Monoclinic Ba4AgAu3Sb4 from first principles

This crystal was derived from BaAgSb (I41md) by replacing 75% of the Ag by Au in an ordered pattern.

How was it computed?
Structure relaxed by r2SCAN in our DFT code. Also run on that structure: MS-PBEl (VASP). Relaxed separately: PBEsol (our DFT code) and the machine-learned potential PET-MAD-S 1.6.

Computing times, on virtual CPUs of a shared Intel Xeon server
Method | k-points | One run
r2SCAN (our DFT code) | 5×5×5 | 4.1 min on 2 CPUs
r2SCAN (VASP) | 5×5×5 | not given
PBEsol (our DFT code) | 5×5×5 | 4.6 min on 1 CPU
MS-PBEl (VASP) | 5×5×5 | not given
r2SCAN+SOC (our DFT code) | 5×5×5 | 4.2 min on 6 CPUs
PET-MAD-S 1.6 | n/a | under 1 s on 1 CPU
One run is the wall time to compute the 12-atom cell from scratch, at fixed geometry with those k-points, plus any analysis of its bands, orbitals and charges, which differs between methods.

MS-PBEl is a meta-GGA “made simple”, meant for molecules on metals. The density of states is a broadened average over interpolated bands, and can be 20% or more from the value at the Fermi level itself.

What does the calculation predict?
Property | r2SCAN | PBEsol | PET-MAD-S 1.6 | MS-PBEl
Formation energy (eV/atom) | −0.994 | −0.857 | −1.009 | n/a
Volume per atom (Å³) | 31.51 | 30.25 | 31.62 | n/a
Bulk modulus (GPa) | n/a | n/a | 47 | n/a
Density of states within 0.4 eV of E_F (states/eV per atom) | 0.18 | 0.30 | n/a | 0.22

It has no band gap in r2SCAN.

What is known of its stability?
At 0 K, PET-MAD-S 1.6 finds no imaginary vibration in a supercell of 48 atoms.

Where are the atoms?
The crystal is monoclinic (C2). Its primitive cell in extended XYZ format, in Å:
12
Lattice="-4.7653 4.782 0 -4.7652 -4.7819 0 2.3826 2.391 8.2961" pbc="T T T"
Au -0.002 0.007 6.903
Au -4.763 -0.007 6.903
Au -2.383 0 2.749
Ag -7.148 0 2.737
Sb -2.378 2.384 1.377
Sb -2.387 -2.384 1.377
Sb -2.383 4.782 5.523
Sb -2.383 0 5.526
Ba 2.367 2.383 8.276
Ba -2.367 2.399 8.276
Ba -4.765 2.391 4.165
Ba 0 2.391 4.161